Relaxed structures: Zr3WRu2Si3

Biaxial strain was applied to Zr3WRu2Si3 in the (100) plane. Positive strain is tensile. Indices refer to the conventional cell of the ordered crystal (Amm2). On the hexagonal axes of the simpler crystal in which Ru and W aren't told apart, (100) is of the type {0001}. The atoms and the rest of the lattice relaxed, so that the only stress is the imposed one.

Zr3WRu2Si3 (Amm2), relaxed in MS2 (GPAW):
{"group": "Amm2", "cell": {"a": 3.498, "b": 11.847, "c": 6.938}, "sites": [["Ru", "4d", 0, 0.1243, 0.1247], ["Si", "2b", 0.5, 0, 0.0064], ["Si", "4d", 0, 0.1673, 0.4993], ["W", "2a", 0, 0, 0.7504], ["Zr", "2b", 0.5, 0, 0.4079], ["Zr", "4e", 0.5, 0.2025, 0.7936]]}

Zr3WRu2Si3 (Amm2), +0.5% biaxial strain in the (100) plane, relaxed in PBEsol (VASP):
{"group": "Amm2", "cell": {"a": 3.479, "b": 11.838, "c": 6.946}, "sites": [["Ru", "4d", 0, 0.1246, 0.1248], ["Si", "2b", 0.5, 0, 0.0087], ["Si", "4d", 0, 0.1679, 0.4983], ["W", "2a", 0, 0, 0.7506], ["Zr", "2b", 0.5, 0, 0.4086], ["Zr", "4e", 0.5, 0.2022, 0.7929]]}

Zr3WRu2Si3 (Amm2), +0.5% biaxial strain in the (100) plane, relaxed in PBE (SIESTA):
{"group": "Amm2", "cell": {"a": 3.52, "b": 11.974, "c": 7.011}, "sites": [["Ru", "4d", 0, 0.1248, 0.875], ["Si", "2b", 0.5, 0, 0.9926], ["Si", "4d", 0, 0.1676, 0.5013], ["W", "2a", 0, 0, 0.2497], ["Zr", "2b", 0.5, 0, 0.5913], ["Zr", "4e", 0.5, 0.2026, 0.2069]]}

Zr3WRu2Si3 (Amm2), +1% biaxial strain in the (100) plane, relaxed in PBEsol (VASP):
{"group": "Amm2", "cell": {"a": 3.459, "b": 11.897, "c": 6.98}, "sites": [["Ru", "4d", 0, 0.1247, 0.1249], ["Si", "2b", 0.5, 0, 0.0084], ["Si", "4d", 0, 0.1678, 0.4985], ["W", "2a", 0, 0, 0.7501], ["Zr", "2b", 0.5, 0, 0.408], ["Zr", "4e", 0.5, 0.2017, 0.7933]]}

Zr3WRu2Si3 (Amm2), +1% biaxial strain in the (100) plane, relaxed in PBE (SIESTA):
{"group": "Amm2", "cell": {"a": 3.501, "b": 12.033, "c": 7.045}, "sites": [["Ru", "4d", 0, 0.1249, 0.875], ["Si", "2b", 0.5, 0, 0.9928], ["Si", "4d", 0, 0.1676, 0.5011], ["W", "2a", 0, 0, 0.2501], ["Zr", "2b", 0.5, 0, 0.5917], ["Zr", "4e", 0.5, 0.2021, 0.2065]]}

Zr3WRu2Si3 (Amm2), +1.5% biaxial strain in the (100) plane, relaxed in PBEsol (VASP):
{"group": "Amm2", "cell": {"a": 3.44, "b": 11.956, "c": 7.015}, "sites": [["Ru", "4d", 0, 0.1248, 0.875], ["Si", "2b", 0.5, 0, 0.9919], ["Si", "4d", 0, 0.1678, 0.5014], ["W", "2a", 0, 0, 0.2503], ["Zr", "2b", 0.5, 0, 0.5925], ["Zr", "4e", 0.5, 0.2012, 0.2063]]}

Zr3WRu2Si3 (Amm2), +1.5% biaxial strain in the (100) plane, relaxed in MS2 (GPAW):
{"group": "Amm2", "cell": {"a": 3.44, "b": 12.023, "c": 7.041}, "sites": [["Ru", "4d", 0, 0.1245, 0.125], ["Si", "2b", 0.5, 0, 0.0056], ["Si", "4d", 0, 0.1673, 0.4996], ["W", "2a", 0, 0, 0.7491], ["Zr", "2b", 0.5, 0, 0.4065], ["Zr", "4e", 0.5, 0.201, 0.7948]]}

Zr3WRu2Si3 (Amm2), +1.5% biaxial strain in the (100) plane, relaxed in PBE (SIESTA):
{"group": "Amm2", "cell": {"a": 3.482, "b": 12.093, "c": 7.08}, "sites": [["Ru", "4d", 0, 0.125, 0.8749], ["Si", "2b", 0.5, 0, 0.9931], ["Si", "4d", 0, 0.1676, 0.501], ["W", "2a", 0, 0, 0.2505], ["Zr", "2b", 0.5, 0, 0.5921], ["Zr", "4e", 0.5, 0.2016, 0.2062]]}

Zr3WRu2Si3 (Amm2), +1.5% biaxial strain in the (100) plane, other dimensions held, relaxed in PBEsol (VASP):
{"group": "Amm2", "cell": {"a": 3.499, "b": 11.956, "c": 7.015}, "sites": [["Ru", "4d", 0, 0.1243, 0.8756], ["Si", "2b", 0.5, 0, 0.9915], ["Si", "4d", 0, 0.1678, 0.5014], ["W", "2a", 0, 0, 0.2493], ["Zr", "2b", 0.5, 0, 0.5915], ["Zr", "4e", 0.5, 0.2018, 0.2068]]}

Zr3WRu2Si3 (Amm2), +1.5% biaxial strain in the (100) plane, other dimensions held, relaxed in PBE (SIESTA):
{"group": "Amm2", "cell": {"a": 3.539, "b": 12.093, "c": 7.08}, "sites": [["Ru", "4d", 0, 0.1246, 0.8754], ["Si", "2b", 0.5, 0, 0.9927], ["Si", "4d", 0, 0.1676, 0.5011], ["W", "2a", 0, 0, 0.2496], ["Zr", "2b", 0.5, 0, 0.5913], ["Zr", "4e", 0.5, 0.2022, 0.2067]]}
